Relaxed structures from a DFT study of Be on Sn's site in SnO2 (P42/mnm)

They can include metastable forms and reference structures, such as a clean host or a free molecule. Learned potentials proposed many of the starting structures, and made any amorphous part.

A periodic cell (BeO48Sn23, charge -2), relaxed in r2SCAN:
72
Lattice="9.5187 0 0 0 9.5187 0 0 0 9.6027" pbc="T T T"
Be 9.438 0.627 0.004
O 1.354 1.459 0.001
O 6.17 1.483 0
O 3.284 3.28 0.001
O 8.033 3.364 0
Sn 4.734 4.752 0
Sn 9.515 4.789 0
O 1.487 6.176 0
O 6.187 6.189 0
O 3.354 8.026 0
O 8.034 8.081 0
Sn 4.749 9.515 0
O 8.671 0.964 1.457
O 3.809 0.919 1.603
Sn 2.323 2.343 1.582
Sn 7.176 2.351 1.586
O 0.906 3.837 1.602
O 5.681 3.812 1.605
O 3.809 5.68 1.607
O 8.595 5.686 1.615
Sn 2.34 7.184 1.597
Sn 7.17 7.186 1.561
O 0.969 8.611 1.626
O 5.669 8.613 1.608
Sn 0.014 9.505 3.119
Sn 4.75 0.002 3.2
O 6.231 1.439 3.193
O 1.439 1.484 3.221
O 3.297 3.299 3.184
O 8.065 3.302 3.204
Sn 4.761 4.764 3.191
Sn 9.514 4.766 3.202
O 1.47 6.185 3.215
O 6.222 6.227 3.185
O 3.344 8.036 3.222
O 8.036 8.091 3.205
O 3.839 0.942 4.801
O 8.613 0.909 4.801
Sn 2.381 2.404 4.802
Sn 7.161 2.353 4.801
O 0.909 3.839 4.802
O 5.69 3.82 4.802
O 3.837 5.673 4.802
O 8.583 5.692 4.802
Sn 2.364 7.149 4.802
Sn 7.127 7.154 4.802
O 0.919 8.6 4.801
O 5.684 8.615 4.801
Sn 4.75 0.002 6.403
O 6.231 1.439 6.41
O 1.439 1.484 6.383
O 3.296 3.299 6.419
O 8.065 3.302 6.399
Sn 4.761 4.764 6.412
Sn 9.514 4.766 6.401
O 1.471 6.184 6.388
O 6.222 6.227 6.418
O 3.344 8.036 6.381
O 8.035 8.091 6.398
Sn 0.014 9.506 6.485
O 3.81 0.919 8
Sn 2.323 2.343 8.022
Sn 7.176 2.351 8.017
O 0.906 3.837 8.002
O 5.681 3.812 7.999
O 3.809 5.68 7.997
O 8.595 5.686 7.988
Sn 2.34 7.184 8.007
Sn 7.17 7.186 8.042
O 0.969 8.61 7.975
O 5.669 8.613 7.995
O 8.67 0.964 8.146

A periodic cell (BeO48Sn23), relaxed in r2SCAN:
72
Lattice="9.5187 0 0 0 9.5187 0 0 0 9.6027" pbc="T T T"
Be 8.91 0.135 0.036
O 3.197 3.159 0.003
O 8.04 3.345 0.004
O 1.465 6.221 0.01
O 8.137 8.172 0.022
O 1.208 0.5 0.598
O 8.442 0.824 1.536
Sn 2.44 7.163 1.547
O 3.821 0.887 1.605
Sn 2.309 2.247 1.62
Sn 7.133 2.367 1.594
O 0.9 3.751 1.556
O 5.677 3.833 1.576
O 3.829 5.646 1.559
O 8.603 5.682 1.585
Sn 7.182 7.186 1.565
O 5.704 8.617 1.595
O 1.168 8.923 1.605
O 3.308 3.273 3.146
O 1.411 6.292 3.117
Sn 9.423 0.084 3.203
O 6.183 1.494 3.222
O 8.08 3.282 3.196
Sn 0.005 4.756 3.172
Sn 4.766 4.763 3.177
O 6.229 6.239 3.165
O 3.356 8.031 3.175
O 8.122 8.041 3.187
Sn 4.783 9.514 3.203
O 1.364 1.515 3.258
O 3.815 0.903 4.795
Sn 2.399 2.402 4.762
Sn 7.128 2.401 4.819
O 0.953 3.869 4.772
O 5.717 3.889 4.789
O 3.826 5.694 4.756
O 8.595 5.668 4.783
Sn 7.163 7.138 4.787
Sn 2.351 7.171 4.764
O 5.727 8.611 4.786
O 0.927 8.654 4.772
O 8.572 0.944 4.867
O 3.377 3.351 6.304
O 1.459 1.532 6.396
O 6.193 1.475 6.416
O 8.075 3.306 6.421
Sn 0.01 4.756 6.384
Sn 4.799 4.843 6.381
O 1.49 6.165 6.35
O 6.25 6.263 6.426
O 3.371 8.007 6.359
O 8.07 8.096 6.376
Sn 4.772 9.498 6.388
Sn 0.031 0.016 6.499
Sn 2.499 2.475 7.858
O 0.947 8.55 7.931
O 3.77 0.894 7.993
Sn 7.175 2.347 8.02
O 0.935 3.782 8.014
O 5.654 3.811 7.985
O 3.779 5.628 8.003
O 8.639 5.699 7.986
Sn 2.342 7.17 7.968
Sn 7.238 7.225 8.023
O 5.72 8.638 7.997
O 8.634 0.91 8.188
Sn 4.769 0.001 9.593
O 6.143 1.507 9.595
Sn 0.006 4.773 9.592
Sn 4.794 4.767 9.577
O 6.253 6.246 9.571
O 3.388 8.012 9.561

A periodic cell (BeO48Sn23, charge +2), relaxed in r2SCAN:
72
Lattice="9.5187 0 0 0 9.5187 0 0 0 9.6027" pbc="T T T"
O 6.22 1.466 0.017
O 1.458 6.228 0.016
O 0.377 0.409 0.778
O 8.718 0.826 1.6
O 3.779 0.934 1.571
Sn 7.113 2.453 1.568
O 0.934 3.787 1.572
O 5.641 3.838 1.58
O 3.833 5.63 1.581
O 8.602 5.679 1.581
Sn 2.455 7.106 1.564
Sn 7.203 7.205 1.554
O 5.682 8.61 1.581
O 0.902 8.809 1.602
Sn 2.497 2.5 1.721
O 6.305 1.415 3.149
O 1.409 6.311 3.147
Sn 4.775 0.003 3.184
O 1.471 1.499 3.194
O 8.099 3.274 3.163
Sn 4.833 4.829 3.204
Sn 9.517 4.779 3.186
O 6.265 6.271 3.152
O 3.27 8.099 3.158
O 8.117 8.099 3.19
O 3.376 3.368 3.269
Sn 0.024 0.023 3.36
O 3.853 0.946 4.774
Sn 2.392 2.397 4.795
Sn 7.143 2.399 4.798
O 0.953 3.866 4.774
O 5.746 3.887 4.782
O 3.883 5.741 4.78
O 8.588 5.676 4.782
Sn 2.399 7.141 4.796
Sn 7.169 7.17 4.783
O 5.678 8.592 4.779
O 8.626 0.975 4.868
O 0.983 8.632 4.869
O 3.373 3.368 6.312
Sn 4.758 -0.001 6.384
O 1.494 1.504 6.42
O 6.203 1.466 6.389
O 8.091 3.281 6.41
Sn -0.001 4.758 6.384
Sn 4.815 4.816 6.39
O 1.463 6.208 6.39
O 6.242 6.248 6.392
O 3.288 8.084 6.409
O 8.087 8.084 6.379
Sn 0.034 0.035 6.471
Sn 2.509 2.509 7.874
O 3.778 0.935 8.018
Sn 7.183 2.324 7.998
O 0.94 3.785 8.019
O 5.672 3.803 7.998
O 3.798 5.665 7.998
O 8.616 5.676 7.984
Sn 2.325 7.185 7.999
Sn 7.16 7.16 7.981
O 5.681 8.622 7.984
O 8.606 0.846 8.082
O 0.854 8.615 8.082
Be 9.138 9.145 9.021
O 8.103 8.09 9.538
Sn 4.776 0.007 9.584
O 3.236 3.234 9.601
O 8.094 3.289 9.598
Sn 0.005 4.776 9.586
Sn 4.798 4.796 9.566
O 6.237 6.242 9.589
O 3.304 8.08 9.596

A periodic cell (BeO48Sn23, charge -1, atomic moments summing to 0.8 μB), relaxed in r2SCAN:
72
Lattice="9.5187 0 0 0 9.5187 0 0 0 9.6027" pbc="T T T"
Sn 4.743 0.008 0
Be 9.443 0.654 0.002
O 1.362 1.453 0
O 6.173 1.48 0.001
O 3.289 3.279 0
O 8.036 3.358 0
Sn 4.745 4.747 0
Sn 0.002 4.773 0
O 1.478 6.184 0
O 6.207 6.205 0
O 3.34 8.037 0
O 8.07 8.101 0
O 8.668 0.958 1.454
O 3.811 0.915 1.605
Sn 2.335 2.352 1.585
Sn 7.17 2.357 1.585
O 0.91 3.837 1.602
O 5.685 3.82 1.605
O 3.82 5.682 1.602
O 8.602 5.697 1.605
Sn 2.353 7.163 1.594
Sn 7.154 7.161 1.587
O 0.94 8.601 1.598
O 5.684 8.608 1.595
Sn 9.515 0.004 3.13
Sn 4.758 0.003 3.199
O 6.237 1.436 3.191
O 1.443 1.467 3.21
O 3.294 3.295 3.188
O 8.066 3.301 3.2
Sn 4.753 4.759 3.196
Sn 9.516 4.762 3.202
O 1.46 6.201 3.208
O 6.217 6.221 3.195
O 3.322 8.054 3.208
O 8.043 8.088 3.198
O 3.842 0.935 4.802
O 8.603 0.915 4.801
Sn 2.38 2.39 4.802
Sn 7.155 2.363 4.802
O 0.915 3.836 4.801
O 5.683 3.821 4.802
O 3.83 5.682 4.801
O 8.587 5.691 4.801
Sn 7.132 7.149 4.801
Sn 2.36 7.156 4.802
O 0.909 8.605 4.802
O 5.682 8.603 4.801
Sn 4.758 0.002 6.404
O 6.237 1.436 6.413
O 1.443 1.467 6.393
O 3.294 3.295 6.415
O 8.067 3.301 6.404
Sn 4.753 4.76 6.408
Sn 9.517 4.762 6.401
O 1.462 6.2 6.395
O 6.218 6.22 6.408
O 3.326 8.051 6.395
O 8.042 8.088 6.405
Sn 9.514 0.005 6.473
O 3.812 0.914 7.998
Sn 2.335 2.352 8.018
Sn 7.169 2.357 8.018
O 0.911 3.837 8.001
O 5.684 3.82 7.997
O 3.82 5.682 8.002
O 8.602 5.696 7.997
Sn 2.353 7.164 8.009
Sn 7.155 7.159 8.016
O 0.938 8.602 8.005
O 5.686 8.608 8.01
O 8.666 0.958 8.149

A periodic cell (BeO48Sn23, charge +1, atomic moments summing to 0.9 μB), relaxed in r2SCAN:
72
Lattice="9.5187 0 0 0 9.5187 0 0 0 9.6027" pbc="T T T"
Be 8.802 0.101 0.022
O 8.041 3.356 0.005
O 1.492 6.191 0.003
O 8.057 8.179 0.01
O 0.973 9.492 0.343
O 8.514 0.871 1.512
O 1.014 8.675 1.517
O 3.754 0.918 1.573
Sn 7.147 2.375 1.595
O 0.927 3.785 1.567
O 5.67 3.817 1.597
O 3.846 5.604 1.578
O 8.614 5.704 1.59
Sn 2.466 7.092 1.565
Sn 7.181 7.207 1.575
O 5.679 8.636 1.602
Sn 2.484 2.491 1.698
O 1.444 1.494 3.146
O 1.438 6.26 3.15
Sn 4.755 0.014 3.199
Sn 9.447 0.103 3.183
O 6.186 1.492 3.213
O 8.083 3.294 3.192
Sn 4.827 4.808 3.209
Sn 9.507 4.779 3.189
O 6.256 6.267 3.172
O 3.318 8.059 3.166
O 8.116 8.086 3.189
O 3.363 3.338 3.266
O 3.798 0.912 4.796
O 8.607 0.976 4.842
Sn 2.354 2.372 4.785
Sn 7.136 2.405 4.816
O 0.928 3.844 4.775
O 5.751 3.908 4.803
O 3.866 5.74 4.773
O 8.6 5.699 4.796
Sn 2.357 7.181 4.779
Sn 7.168 7.178 4.797
O 5.705 8.622 4.782
O 0.934 8.681 4.773
O 3.368 3.357 6.294
O 1.454 1.516 6.428
O 6.203 1.471 6.411
O 8.09 3.299 6.422
Sn 0.006 4.766 6.39
Sn 4.811 4.838 6.382
O 1.492 6.178 6.369
O 6.254 6.274 6.422
O 3.349 8.034 6.381
O 8.072 8.12 6.391
Sn 4.765 9.515 6.388
Sn 0.007 0.042 6.492
Sn 2.506 2.508 7.864
O 0.934 8.492 7.929
O 3.75 0.911 8.008
Sn 7.18 2.355 8.017
O 0.935 3.787 8.024
O 5.669 3.808 7.981
O 3.817 5.621 8.01
O 8.633 5.711 7.989
Sn 2.398 7.129 7.987
Sn 7.205 7.216 8.017
O 5.692 8.638 7.994
O 8.624 0.898 8.18
Sn 4.76 0.009 9.591
O 6.16 1.499 9.6
O 3.246 3.221 9.591
Sn 4.841 4.771 9.581
Sn 9.515 4.787 9.593
O 6.255 6.246 9.59
O 3.387 8.004 9.585

A periodic cell (BeO48Sn23, charge +1, atomic moments summing to 0.9 μB), relaxed in r2SCAN:
72
Lattice="9.5187 0 0 0 9.5187 0 0 0 9.6027" pbc="T T T"
O 6.179 1.493 0.008
O 3.215 3.209 0.005
O 1.468 6.212 0.014
O 0.858 0.313 0.659
O 3.77 0.907 1.581
Sn 7.141 2.411 1.596
O 0.904 3.767 1.573
O 5.659 3.83 1.584
O 3.844 5.64 1.569
O 8.615 5.697 1.583
Sn 2.453 7.116 1.568
Sn 7.208 7.217 1.552
O 5.692 8.624 1.588
O 0.991 8.753 1.612
O 8.507 0.897 1.679
Sn 2.426 2.422 1.693
O 1.426 6.277 3.144
Sn 4.769 0.005 3.197
O 1.452 1.49 3.211
O 6.208 1.477 3.206
O 3.345 3.346 3.223
O 8.046 3.337 3.21
Sn 4.814 4.81 3.198
Sn 9.506 4.779 3.19
O 6.256 6.26 3.151
O 3.316 8.065 3.17
O 8.113 8.077 3.189
Sn 9.469 0.079 3.257
O 3.834 0.934 4.792
Sn 2.394 2.402 4.782
Sn 7.121 2.412 4.821
O 0.94 3.856 4.778
O 5.715 3.892 4.8
O 3.864 5.741 4.777
O 8.6 5.694 4.795
Sn 2.368 7.164 4.782
Sn 7.158 7.16 4.779
O 5.681 8.595 4.786
O 0.942 8.651 4.797
O 8.602 0.987 4.857
O 3.36 3.375 6.312
Sn 0.026 0.03 6.438
O 1.495 1.502 6.407
O 6.204 1.46 6.415
O 8.073 3.3 6.426
Sn 4.804 4.835 6.394
Sn 9.518 4.757 6.387
O 1.472 6.195 6.379
O 6.248 6.254 6.407
O 3.287 8.076 6.4
O 8.066 8.102 6.364
Sn 4.758 9.511 6.389
Sn 2.501 2.499 7.871
O 3.767 0.921 8.012
Sn 7.195 2.317 8.021
O 0.932 3.78 8.018
O 5.66 3.801 7.992
O 3.798 5.661 8.011
O 8.633 5.693 7.984
Sn 2.326 7.175 7.994
Sn 7.193 7.19 7.989
O 0.834 8.559 8.015
O 5.685 8.623 7.993
O 8.666 0.874 8.092
Be 9.258 9.207 9.104
Sn 4.772 0.012 9.591
O 8.06 3.327 9.601
Sn 4.815 4.78 9.576
Sn 9.514 4.774 9.591
O 6.253 6.252 9.582
O 3.314 8.072 9.585
O 8.145 8.116 9.551

A periodic cell (BeO48Sn23), relaxed in r2SCAN:
72
Lattice="9.5187 0 0 0 9.5187 0 0 0 9.6027" pbc="T T T"
Be 0.156 9.468 0.126
O 8.675 0.867 1.474
O 0.917 8.636 1.453
O 3.849 0.896 1.579
Sn 2.361 2.321 1.565
Sn 7.211 2.323 1.563
O 0.94 3.807 1.579
O 5.723 3.807 1.572
O 3.848 5.679 1.577
O 8.63 5.677 1.578
Sn 2.37 7.167 1.564
Sn 7.209 7.17 1.562
O 5.724 8.594 1.579
Sn 0.026 9.507 3.136
O 1.479 1.437 3.196
O 6.259 1.426 3.17
O 3.322 3.281 3.16
O 8.108 3.276 3.171
Sn 0.032 4.745 3.18
Sn 4.791 4.741 3.164
O 1.459 6.231 3.17
O 6.249 6.212 3.16
O 3.311 8.07 3.171
O 8.101 8.05 3.192
Sn 4.79 9.504 3.181
O 3.874 0.918 4.78
O 8.627 0.901 4.79
Sn 2.422 2.377 4.785
Sn 7.177 2.355 4.776
O 0.966 3.835 4.783
O 5.712 3.819 4.778
O 3.856 5.671 4.776
O 8.615 5.657 4.78
Sn 2.397 7.138 4.78
Sn 7.158 7.11 4.783
O 0.942 8.591 4.791
O 5.702 8.568 4.783
O 1.482 1.431 6.377
O 6.24 1.44 6.379
O 3.319 3.28 6.408
O 8.093 3.293 6.379
Sn 0.03 4.747 6.386
Sn 4.782 4.746 6.392
O 1.469 6.218 6.388
O 6.248 6.211 6.406
O 8.099 8.045 6.378
O 3.319 8.061 6.388
Sn 4.786 9.505 6.384
Sn 0.024 9.503 6.463
O 3.847 0.896 7.987
Sn 2.354 2.314 8.01
Sn 7.191 2.341 7.989
O 0.937 3.804 7.985
O 5.716 3.815 7.985
O 3.846 5.681 7.986
O 8.634 5.683 7.988
Sn 2.368 7.167 7.999
Sn 7.209 7.17 8.009
O 5.728 8.597 7.985
O 8.635 0.904 8.056
O 0.92 8.625 8.12
O 1.387 1.336 9.596
O 6.21 1.464 9.582
O 3.301 3.264 9.585
O 8.07 3.324 9.581
Sn 0.03 4.743 9.582
Sn 4.781 4.742 9.582
O 1.501 6.17 9.585
O 6.258 6.225 9.583
O 3.369 8.031 9.584
O 8.189 8.136 9.595
Sn 4.791 9.508 9.582

A periodic cell (BeO48Sn23), relaxed in r2SCAN:
72
Lattice="9.5187 0 0 0 9.5187 0 0 0 9.6027" pbc="T T T"
O 3.194 3.16 0.011
O 8.048 3.328 0.005
O 1.445 6.235 0.021
O 1.196 0.489 0.592
O 3.81 0.88 1.605
Sn 2.314 2.257 1.63
Sn 7.139 2.365 1.616
O 0.901 3.756 1.57
O 5.681 3.84 1.579
O 3.82 5.646 1.564
O 8.602 5.683 1.585
Sn 2.441 7.164 1.565
Sn 7.211 7.215 1.553
O 5.717 8.629 1.598
O 1.128 8.894 1.583
O 8.406 0.863 1.671
O 1.407 6.297 3.131
Sn 4.782 0.005 3.209
Sn 9.409 0.104 3.19
O 6.122 1.541 3.25
O 3.317 3.284 3.153
O 8.051 3.329 3.225
Sn 4.775 4.774 3.182
Sn 9.513 4.764 3.183
O 6.224 6.252 3.153
O 3.354 8.038 3.187
O 8.144 8.017 3.194
O 1.393 1.501 3.263
O 3.808 0.899 4.808
Sn 2.406 2.407 4.764
Sn 7.112 2.414 4.827
O 0.966 3.883 4.782
O 5.711 3.912 4.806
O 3.817 5.706 4.772
O 8.59 5.667 4.797
Sn 7.155 7.132 4.777
Sn 2.348 7.173 4.776
O 5.713 8.605 4.795
O 0.928 8.663 4.768
O 8.554 0.956 4.858
O 3.375 3.352 6.314
Sn 0.021 0.028 6.424
O 1.475 1.519 6.394
O 6.185 1.478 6.428
O 8.075 3.296 6.431
Sn 0.004 4.751 6.39
Sn 4.791 4.845 6.396
O 1.45 6.215 6.383
O 6.234 6.27 6.422
O 3.307 8.047 6.397
O 8.082 8.076 6.362
Sn 4.765 9.503 6.396
Sn 2.497 2.475 7.866
O 3.758 0.89 8.006
Sn 7.192 2.324 8.034
O 0.939 3.786 8.017
O 5.66 3.819 7.992
O 3.768 5.641 8.014
O 8.629 5.682 7.989
Sn 2.314 7.187 8
Sn 7.222 7.207 8.008
O 0.848 8.592 8.014
O 5.715 8.637 7.998
O 8.667 0.884 8.096
Be 9.308 9.322 9.178
Sn 4.779 0.008 9.6
O 6.142 1.515 9.598
Sn 4.801 4.772 9.585
Sn 9.515 4.761 9.6
O 6.247 6.265 9.579
O 3.372 8.027 9.57
O 8.195 8.13 9.568

A periodic cell (BeO48Sn23, charge -1, atomic moments summing to 0.8 μB), relaxed in r2SCAN:
72
Lattice="9.5187 0 0 0 9.5187 0 0 0 9.6027" pbc="T T T"
Sn 4.775 0.002 0.012
O 1.394 1.35 0.008
O 6.184 1.483 0.01
O 3.284 3.281 0.01
O 8.041 3.345 0.011
Sn 0.01 4.751 0.01
Sn 4.762 4.758 0.012
O 1.486 6.177 0.009
O 6.235 6.235 0.01
O 3.357 8.038 0.009
O 8.168 8.129 0.006
O 0.908 8.64 1.464
O 3.831 0.907 1.608
O 8.611 0.921 1.575
Sn 2.339 2.325 1.585
Sn 7.174 2.349 1.603
O 0.914 3.815 1.613
O 5.693 3.827 1.609
O 3.826 5.695 1.611
O 8.619 5.696 1.605
Sn 2.349 7.18 1.594
Sn 7.194 7.183 1.585
O 5.711 8.611 1.612
Sn 0.008 0.003 3.139
Sn 4.766 0.002 3.208
O 1.471 1.445 3.223
O 6.209 1.463 3.217
O 3.3 3.297 3.188
O 8.061 3.322 3.215
Sn 0.006 4.763 3.209
Sn 4.766 4.761 3.2
O 1.445 6.236 3.204
O 6.23 6.225 3.191
O 3.297 8.078 3.206
O 8.086 8.054 3.219
O 3.848 0.925 4.812
O 8.609 0.917 4.809
Sn 2.402 2.391 4.811
Sn 7.159 2.368 4.813
O 0.941 3.846 4.809
O 5.687 3.837 4.814
O 3.831 5.691 4.811
O 8.601 5.678 4.814
Sn 7.14 7.126 4.811
Sn 2.369 7.16 4.813
O 0.919 8.609 4.81
O 5.685 8.585 4.808
Sn 4.77 0 6.411
O 1.467 1.448 6.398
O 6.217 1.457 6.41
O 3.3 3.296 6.433
O 8.07 3.312 6.411
Sn 0.01 4.76 6.414
Sn 4.763 4.762 6.425
O 1.446 6.234 6.418
O 6.228 6.226 6.431
O 3.302 8.076 6.416
O 8.084 8.057 6.402
Sn 0.005 0.005 6.477
O 3.833 0.905 8.012
Sn 2.34 2.325 8.035
Sn 7.177 2.348 8.023
O 0.917 3.815 8.012
O 5.694 3.828 8.015
O 3.828 5.694 8.016
O 8.619 5.693 8.015
Sn 2.351 7.179 8.025
Sn 7.192 7.181 8.034
O 5.71 8.612 8.012
O 8.619 0.916 8.061
O 0.915 8.645 8.149
Be 0.319 9.371 9.59

A periodic cell (BeO48Sn23, charge -1, atomic moments summing to 0.8 μB), relaxed in r2SCAN:
72
Lattice="9.5187 0 0 0 9.5187 0 0 0 9.6027" pbc="T T T"
Be 0.02 0.031 0.02
O 1.373 1.374 -0.001
O 8.636 0.887 1.484
O 0.889 8.635 1.483
O 3.822 0.909 1.599
Sn 2.334 2.334 1.577
Sn 7.184 2.336 1.58
O 0.911 3.823 1.599
O 5.697 3.821 1.596
O 3.822 5.695 1.597
O 8.609 5.696 1.598
Sn 2.337 7.183 1.58
Sn 7.183 7.183 1.577
O 5.697 8.609 1.598
Sn 0.001 -0.001 3.13
Sn 4.76 0 3.197
O 6.229 1.442 3.194
O 1.454 1.454 3.211
O 3.296 3.294 3.179
O 8.076 3.291 3.194
Sn 0.001 4.759 3.197
Sn 4.76 4.758 3.184
O 1.442 6.229 3.193
O 6.223 6.223 3.18
O 3.292 8.076 3.194
O 8.065 8.064 3.21
O 3.848 0.932 4.799
O 8.606 0.912 4.801
Sn 2.393 2.391 4.8
Sn 7.156 2.363 4.799
O 0.934 3.847 4.799
O 5.688 3.83 4.8
O 3.831 5.686 4.799
O 8.586 5.672 4.799
Sn 7.128 7.126 4.8
Sn 2.364 7.155 4.798
O 0.914 8.605 4.8
O 5.674 8.586 4.799
Sn 4.761 -0.001 6.402
O 6.229 1.442 6.405
O 1.454 1.454 6.389
O 3.296 3.294 6.42
O 8.077 3.292 6.404
Sn 0.001 4.759 6.402
Sn 4.759 4.759 6.414
O 1.444 6.226 6.404
O 6.223 6.222 6.419
O 3.295 8.073 6.403
O 8.065 8.064 6.39
Sn 0.001 -0.001 6.474
O 3.823 0.908 8
Sn 2.334 2.333 8.024
Sn 7.182 2.337 8.018
O 0.911 3.822 8.001
O 5.697 3.822 8.002
O 3.822 5.695 8.002
O 8.61 5.696 8.001
Sn 2.338 7.182 8.017
Sn 7.184 7.182 8.023
O 5.698 8.609 8.001
O 8.633 0.89 8.117
O 0.892 8.632 8.112
Sn 4.76 0.001 9.601
O 6.177 1.477 9.601
O 3.283 3.282 9.601
O 8.043 3.343 9.601
Sn 0.002 4.759 9.601
Sn 4.759 4.758 9.601
O 1.477 6.177 9.6
O 6.234 6.233 9.601
O 3.344 8.041 9.6
O 8.144 8.143 9.602

A periodic cell (BeO48Sn23, charge -2), relaxed in r2SCAN:
72
Lattice="9.5187 0 0 0 9.5187 0 0 0 9.6027" pbc="T T T"
O 3.821 0.91 1.593
O 8.624 0.973 1.564
Sn 2.313 2.312 1.562
Sn 7.186 2.344 1.598
O 0.91 3.82 1.593
O 5.684 3.809 1.601
O 3.809 5.684 1.601
O 8.61 5.682 1.608
Sn 2.343 7.186 1.598
Sn 7.182 7.182 1.551
O 0.973 8.625 1.561
O 5.683 8.61 1.608
Sn 9.515 9.514 3.078
Sn 4.759 0.002 3.199
O 1.463 1.461 3.214
O 6.195 1.467 3.213
O 3.296 3.296 3.167
O 8.043 3.339 3.222
Sn 0.002 4.759 3.199
Sn 4.758 4.758 3.187
O 1.466 6.196 3.213
O 6.22 6.219 3.176
O 3.338 8.044 3.222
O 8.056 8.055 3.202
O 3.851 0.935 4.803
O 8.603 0.915 4.781
Sn 2.398 2.397 4.783
Sn 7.154 2.364 4.805
O 5.681 3.828 4.808
O 0.935 3.85 4.803
O 3.828 5.681 4.808
O 8.595 5.683 4.803
Sn 7.134 7.134 4.792
Sn 2.364 7.154 4.805
O 0.915 8.603 4.781
O 5.684 8.594 4.803
Sn 0.001 0.001 6.419
Sn 4.764 0.002 6.4
O 6.247 1.433 6.415
O 1.465 1.465 6.361
O 3.302 3.302 6.406
O 8.073 3.299 6.402
Sn 0.002 4.764 6.4
Sn 4.766 4.765 6.419
O 1.433 6.247 6.415
O 6.226 6.225 6.416
O 3.3 8.073 6.402
O 8.064 8.063 6.387
O 3.834 0.919 7.993
Sn 2.345 2.345 7.999
Sn 7.208 2.33 8.025
O 0.92 3.833 7.994
O 5.687 3.804 7.997
O 3.804 5.687 7.997
O 8.601 5.677 7.987
Sn 2.331 7.207 8.024
Sn 7.175 7.175 8.035
O 5.677 8.6 7.987
O 8.701 0.93 8.074
O 0.932 8.701 8.073
Be 0.25 0.244 9.236
Sn 4.774 0 9.598
O 1.403 1.401 9.553
O 6.187 1.478 9.597
O 3.278 3.278 9.598
O 8.037 3.359 9.6
Sn 4.742 4.742 9.6
Sn 0 4.774 9.598
O 1.477 6.188 9.597
O 6.19 6.19 9.599
O 3.359 8.037 9.6
O 8.065 8.064 9.585

A periodic cell (BeO48Sn23, charge -2), relaxed in r2SCAN:
72
Lattice="9.5187 0 0 0 9.5187 0 0 0 9.6027" pbc="T T T"
Be 0.017 0.027 0.02
O 1.392 1.394 0
O 8.121 8.12 0
O 8.63 0.895 1.504
O 0.898 8.63 1.506
O 3.829 0.91 1.604
Sn 2.32 2.319 1.563
Sn 7.197 2.323 1.582
O 0.912 3.829 1.604
O 5.7 3.817 1.599
O 3.818 5.698 1.599
O 8.608 5.688 1.605
Sn 2.324 7.196 1.582
Sn 7.199 7.198 1.562
O 5.69 8.609 1.605
Sn 0.001 9.518 3.117
Sn 4.76 0 3.198
O 6.22 1.449 3.2
O 1.458 1.459 3.22
O 3.296 3.294 3.174
O 8.071 3.3 3.201
Sn 0.001 4.759 3.198
Sn 4.76 4.759 3.18
O 1.449 6.219 3.2
O 6.224 6.224 3.174
O 3.302 8.068 3.201
O 8.061 8.06 3.218
O 3.847 0.932 4.799
O 8.607 0.911 4.8
Sn 2.396 2.395 4.8
Sn 7.159 2.36 4.799
O 0.934 3.847 4.799
O 5.688 3.832 4.798
O 3.832 5.685 4.799
O 8.587 5.672 4.799
Sn 7.125 7.124 4.8
Sn 2.362 7.157 4.799
O 0.913 8.606 4.801
O 5.674 8.587 4.8
Sn 4.76 0 6.401
O 1.459 1.459 6.38
O 6.217 1.451 6.397
O 3.296 3.294 6.426
O 8.069 3.302 6.396
Sn 0.001 4.759 6.401
Sn 4.76 4.759 6.417
O 1.451 6.217 6.397
O 6.224 6.224 6.426
O 3.305 8.066 6.396
O 8.061 8.059 6.381
Sn 0.001 -0.001 6.488
O 3.828 0.909 7.996
Sn 2.319 2.318 8.037
Sn 7.196 2.324 8.016
O 0.912 3.829 7.996
O 5.7 3.818 8
O 3.818 5.698 8
O 8.609 5.689 7.995
Sn 2.325 7.195 8.016
Sn 7.2 7.199 8.039
O 5.69 8.609 7.995
O 8.626 0.898 8.094
O 0.901 8.626 8.09
Sn 4.761 0 9.601
O 6.17 1.482 9.601
O 3.292 3.29 9.601
O 8.038 3.35 9.601
Sn 0.001 4.76 9.601
Sn 4.758 4.757 9.6
O 1.482 6.17 9.601
O 6.223 6.224 9.601
O 3.352 8.035 9.601
